MnRhPdGa (F-43m)

The starting structure is a calculated one from the Alexandria database (agm001363004).

How was it computed?
Structure relaxed by r2SCAN in the program VASP. Also run on that structure: the hybrid HSE06 (VASP). Relaxed separately: PBEsol (VASP).

Computing times, on virtual CPUs of a shared Intel Xeon server
Method | k-points | One run
r2SCAN (VASP) | 11×11×11 | not given
r2SCAN (GPAW) | 11×11×11 | 4.9 min on 6 CPUs
PBEsol (VASP) | 11×11×11 | not given
revTPSS (VASP) | 11×11×11 | not given
OFR2 (VASP) | 11×11×11 | not given
HSE06 (VASP) | 10×10×10 | not given
RPA@PBEsol (VASP) | n/a | not given
PBEsol+DMFT (w2dynamics) | 18×18×18 | not given
One run is the wall time to compute the 4-atom cell from scratch, at fixed geometry with those k-points, plus any analysis of its bands, orbitals and charges, which differs between methods. HSE06 (VASP) takes its exact exchange from every second k-point along each axis. The RPA's time for a cell covers about twenty starts of its program, on the primitive cell and several k-meshes, which count as one run. DMFT's k-points and times are for primitive cells, which can have fewer atoms, and one run covers its bands and all the iterations of its loop.

The formation energy's elemental references include antiferromagnetic fcc Mn. HSE06 tends to make a metal's bands too wide and its moments too large, so a GGA is often nearer to measurement. The density of states is a broadened average over interpolated bands, and can be 20% or more from the value at the Fermi level itself. Bulk MnRhPdGa was computed with parallel spins. At its relaxed geometry under PBEsol, the lower of two antiparallel starts ends within 15 meV per magnetic atom, so the true order is left open.

Where are the atoms?
The crystal is cubic (F-43m). Its primitive cell in JSON:
{"lattice_angstrom": [[0.0, 3.0473, 3.0473], [3.0473, 0.0, 3.0473], [3.0473, 3.0473, 0.0]], "species": ["Mn", "Ga", "Rh", "Pd"], "fractional": [[0.0, 0.0, 0.0], [0.5, 0.5, 0.5], [0.75, 0.75, 0.75], [0.25, 0.25, 0.25]]}

What does the calculation predict?
Formation energy (eV/atom): r2SCAN gives −0.641, PBEsol gives −0.450
Spin moment per atom (μB): r2SCAN gives 1.18, HSE06 gives 1.26, PBEsol gives 1.08
Volume per atom (Å³): r2SCAN gives 14.15, PBEsol gives 13.75
Density of states at E_F (states/eV per atom): r2SCAN gives 0.43, HSE06 gives 0.24, PBEsol gives 0.57
Highest phonon at Γ (cm⁻¹): PBEsol gives 236

It has no band gap in r2SCAN, and the states at the Fermi level are mainly Rh d and Pd d. It has none in HSE06 either. Dynamical mean-field theory (PBEsol+DMFT in w2dynamics; U = 6 eV and J = 0.76 eV on Mn d; U = 5.1 eV and J = 0.7 eV on Pd d; U = 4.5 eV and J = 0.67 eV on Rh d) describes the paramagnet at 600 K. Such results depend on U and J. The paramagnet is a bad metal, in which d electrons of Mn scatter too strongly to form quasiparticles, so it has no mass enhancement. It has unscreened d moments of up to 3.9 μB.

What is known of its stability?
At 0 K, PBEsol finds it unstable against strain. The RPA's numerical error is about 5 meV per atom in a crystal with a clear gap and 15 in one without (40 in a magnetic metal), or at times three times that, so it doesn't resolve smaller differences. Its formation energies count from magnetic elements whose own energies can be 0.1 to 0.2 eV per atom off. In RPA@PBEsol (VASP), at the r2SCAN geometry and so with some strain energy, this crystal's formation energy from the elements is −0.603 eV/atom.